Relaxed structures: MgZrIrIn

A uniaxial stress strained MgZrIrIn along [110]. Positive strain is tensile. The atoms and the rest of the lattice relaxed, so that the only stress is the imposed one.

MgZrIrIn (F-43m), relaxed in MS2 (GPAW):
{"group": "F-43m", "cell": {"a": 6.567}, "sites": [["In", "4d", 0.25, 0.25, 0.75], ["Ir", "4b", 0, 0, 0.5], ["Mg", "4a", 0, 0, 0], ["Zr", "4c", 0.25, 0.25, 0.25]]}

MgZrIrIn (F-43m), -3% uniaxial strain along [110], relaxed in r2SCAN (our DFT code):
{"group": "Imm2", "cell": {"a": 4.525, "b": 4.624, "c": 6.804}, "sites": [["In", "2b", 0, 0.5, 0.7503], ["Ir", "2a", 0, 0, 0.5011], ["Mg", "2a", 0, 0, 0.0001], ["Zr", "2b", 0, 0.5, 0.2484]]}

MgZrIrIn (F-43m), -3% uniaxial strain along [110], relaxed in PBEsol (our DFT code):
{"group": "Imm2", "cell": {"a": 4.498, "b": 4.589, "c": 6.78}, "sites": [["In", "2b", 0, 0.5, 0.7502], ["Ir", "2a", 0, 0, 0.501], ["Mg", "2a", 0, 0, 0.0001], ["Zr", "2b", 0, 0.5, 0.2486]]}

MgZrIrIn (F-43m), -3% uniaxial strain along [110], relaxed in TM (VASP):
{"group": "Imm2", "cell": {"a": 4.506, "b": 4.6, "c": 6.779}, "sites": [["In", "2b", 0, 0.5, 0.7501], ["Ir", "2a", 0, 0, 0.5009], ["Mg", "2a", 0, 0, 0.0003], ["Zr", "2b", 0, 0.5, 0.2487]]}

MgZrIrIn (F-43m), -3% uniaxial strain along [110], relaxed in MS2 (GPAW):
{"group": "Imm2", "cell": {"a": 4.504, "b": 4.6, "c": 6.779}, "sites": [["In", "2b", 0, 0.5, 0.7503], ["Ir", "2a", 0, 0, 0.5009], ["Mg", "2a", 0, 0, 0.0003], ["Zr", "2b", 0, 0.5, 0.2486]]}

MgZrIrIn (F-43m), -3% uniaxial strain along [110], relaxed in LDA (SIESTA):
{"group": "Imm2", "cell": {"a": 4.463, "b": 4.548, "c": 6.736}, "sites": [["In", "2b", 0, 0.5, 0.75], ["Ir", "2a", 0, 0, 0.5011], ["Mg", "2a", 0, 0, 0.0001], ["Zr", "2b", 0, 0.5, 0.2488]]}

MgZrIrIn (F-43m), -1.5% uniaxial strain along [110], relaxed in r2SCAN (our DFT code):
{"group": "Imm2", "cell": {"a": 4.595, "b": 4.645, "c": 6.694}, "sites": [["In", "2b", 0, 0.5, 0.7501], ["Ir", "2a", 0, 0, 0.5006], ["Mg", "2a", 0, 0, 0.0001], ["Zr", "2b", 0, 0.5, 0.2492]]}

MgZrIrIn (F-43m), -1.5% uniaxial strain along [110], relaxed in PBEsol (our DFT code):
{"group": "Imm2", "cell": {"a": 4.567, "b": 4.614, "c": 6.662}, "sites": [["In", "2b", 0, 0.5, 0.7501], ["Ir", "2a", 0, 0, 0.5006], ["Mg", "2a", 0, 0, 0.0001], ["Zr", "2b", 0, 0.5, 0.2493]]}

MgZrIrIn (F-43m), -1.5% uniaxial strain along [110], relaxed in TM (VASP):
{"group": "Imm2", "cell": {"a": 4.575, "b": 4.624, "c": 6.669}, "sites": [["In", "2b", 0, 0.5, 0.7502], ["Ir", "2a", 0, 0, 0.5004], ["Mg", "2a", 0, 0, 0.0001], ["Zr", "2b", 0, 0.5, 0.2493]]}

MgZrIrIn (F-43m), -1.5% uniaxial strain along [110], relaxed in MS2 (GPAW):
{"group": "Imm2", "cell": {"a": 4.574, "b": 4.623, "c": 6.667}, "sites": [["In", "2b", 0, 0.5, 0.7501], ["Ir", "2a", 0, 0, 0.5005], ["Mg", "2a", 0, 0, 0.0001], ["Zr", "2b", 0, 0.5, 0.2493]]}

MgZrIrIn (F-43m), -1.5% uniaxial strain along [110], relaxed in LDA (SIESTA):
{"group": "Imm2", "cell": {"a": 4.532, "b": 4.574, "c": 6.617}, "sites": [["In", "2b", 0, 0.5, 0.75], ["Ir", "2a", 0, 0, 0.5006], ["Mg", "2a", 0, 0, 0], ["Zr", "2b", 0, 0.5, 0.2494]]}

MgZrIrIn (F-43m), +1.5% uniaxial strain along [110], relaxed in r2SCAN (our DFT code):
{"group": "Imm2", "cell": {"a": 4.682, "b": 4.735, "c": 6.511}, "sites": [["In", "2b", 0, 0.5, 0.2499], ["Ir", "2a", 0, 0, 0.4993], ["Mg", "2a", 0, 0, 0.9999], ["Zr", "2b", 0, 0.5, 0.7508]]}

MgZrIrIn (F-43m), +1.5% uniaxial strain along [110], relaxed in PBEsol (our DFT code):
{"group": "Imm2", "cell": {"a": 4.657, "b": 4.706, "c": 6.466}, "sites": [["In", "2b", 0, 0.5, 0.25], ["Ir", "2a", 0, 0, 0.4994], ["Mg", "2a", 0, 0, 0.9999], ["Zr", "2b", 0, 0.5, 0.7508]]}

MgZrIrIn (F-43m), +1.5% uniaxial strain along [110], relaxed in TM (VASP):
{"group": "Imm2", "cell": {"a": 4.663, "b": 4.715, "c": 6.482}, "sites": [["In", "2b", 0, 0.5, 0.7503], ["Ir", "2a", 0, 0, 0.5004], ["Mg", "2a", 0, 0, 0.0001], ["Zr", "2b", 0, 0.5, 0.2492]]}

MgZrIrIn (F-43m), +1.5% uniaxial strain along [110], relaxed in MS2 (GPAW):
{"group": "Imm2", "cell": {"a": 4.663, "b": 4.713, "c": 6.479}, "sites": [["In", "2b", 0, 0.5, 0.2499], ["Ir", "2a", 0, 0, 0.4995], ["Mg", "2a", 0, 0, 0.9998], ["Zr", "2b", 0, 0.5, 0.7508]]}

MgZrIrIn (F-43m), +1.5% uniaxial strain along [110], relaxed in LDA (SIESTA):
{"group": "Imm2", "cell": {"a": 4.623, "b": 4.67, "c": 6.408}, "sites": [["In", "2b", 0, 0.5, 0.2501], ["Ir", "2a", 0, 0, 0.4994], ["Mg", "2a", 0, 0, 0], ["Zr", "2b", 0, 0.5, 0.7506]]}

MgZrIrIn (F-43m), +3% uniaxial strain along [110], relaxed in r2SCAN (our DFT code):
{"group": "Imm2", "cell": {"a": 4.696, "b": 4.805, "c": 6.438}, "sites": [["In", "2b", 0, 0.5, 0.2499], ["Ir", "2a", 0, 0, 0.4986], ["Mg", "2a", 0, 0, 0.9997], ["Zr", "2b", 0, 0.5, 0.7517]]}

MgZrIrIn (F-43m), +3% uniaxial strain along [110], relaxed in PBEsol (our DFT code):
{"group": "Imm2", "cell": {"a": 4.674, "b": 4.776, "c": 6.389}, "sites": [["In", "2b", 0, 0.5, 0.25], ["Ir", "2a", 0, 0, 0.4987], ["Mg", "2a", 0, 0, 0.9997], ["Zr", "2b", 0, 0.5, 0.7516]]}

MgZrIrIn (F-43m), +3% uniaxial strain along [110], relaxed in TM (VASP):
{"group": "Imm2", "cell": {"a": 4.681, "b": 4.784, "c": 6.406}, "sites": [["In", "2b", 0, 0.5, 0.75], ["Ir", "2a", 0, 0, 0.5011], ["Mg", "2a", 0, 0, 0.0004], ["Zr", "2b", 0, 0.5, 0.2485]]}

MgZrIrIn (F-43m), +3% uniaxial strain along [110], relaxed in MS2 (GPAW):
{"group": "Imm2", "cell": {"a": 4.679, "b": 4.783, "c": 6.404}, "sites": [["In", "2b", 0, 0.5, 0.2499], ["Ir", "2a", 0, 0, 0.4989], ["Mg", "2a", 0, 0, 0.9996], ["Zr", "2b", 0, 0.5, 0.7516]]}

MgZrIrIn (F-43m), +3% uniaxial strain along [110], relaxed in LDA (SIESTA):
{"group": "Imm2", "cell": {"a": 4.642, "b": 4.739, "c": 6.325}, "sites": [["In", "2b", 0, 0.5, 0.2501], ["Ir", "2a", 0, 0, 0.4987], ["Mg", "2a", 0, 0, 0.9998], ["Zr", "2b", 0, 0.5, 0.7514]]}

MgZrIrIn (F-43m), +3% uniaxial strain along [110], other dimensions held, relaxed in r2SCAN (our DFT code):
{"group": "Imm2", "cell": {"a": 4.665, "b": 4.805, "c": 6.597}, "sites": [["In", "2b", 0, 0.5, 0.2496], ["Ir", "2a", 0, 0, 0.498], ["Mg", "2a", 0, 0, 0.9998], ["Zr", "2b", 0, 0.5, 0.7526]]}

MgZrIrIn (F-43m), +3% uniaxial strain along [110], other dimensions held, relaxed in PBEsol (our DFT code):
{"group": "Imm2", "cell": {"a": 4.637, "b": 4.776, "c": 6.558}, "sites": [["In", "2b", 0, 0.5, 0.2496], ["Ir", "2a", 0, 0, 0.4981], ["Mg", "2a", 0, 0, 0.9998], ["Zr", "2b", 0, 0.5, 0.7525]]}

MgZrIrIn (F-43m), +3% uniaxial strain along [110], other dimensions held, relaxed in TM (VASP):
{"group": "Imm2", "cell": {"a": 4.645, "b": 4.784, "c": 6.569}, "sites": [["In", "2b", 0, 0.5, 0.2496], ["Ir", "2a", 0, 0, 0.4985], ["Mg", "2a", 0, 0, 0.9996], ["Zr", "2b", 0, 0.5, 0.7523]]}

MgZrIrIn (F-43m), +3% uniaxial strain along [110], other dimensions held, relaxed in MS2 (GPAW):
{"group": "Imm2", "cell": {"a": 4.644, "b": 4.783, "c": 6.567}, "sites": [["In", "2b", 0, 0.5, 0.2496], ["Ir", "2a", 0, 0, 0.4984], ["Mg", "2a", 0, 0, 0.9996], ["Zr", "2b", 0, 0.5, 0.7524]]}

MgZrIrIn (F-43m), +3% uniaxial strain along [110], other dimensions held, relaxed in LDA (SIESTA):
{"group": "Imm2", "cell": {"a": 4.601, "b": 4.739, "c": 6.506}, "sites": [["In", "2b", 0, 0.5, 0.7501], ["Ir", "2a", 0, 0, 0.5021], ["Mg", "2a", 0, 0, 0.0001], ["Zr", "2b", 0, 0.5, 0.2478]]}
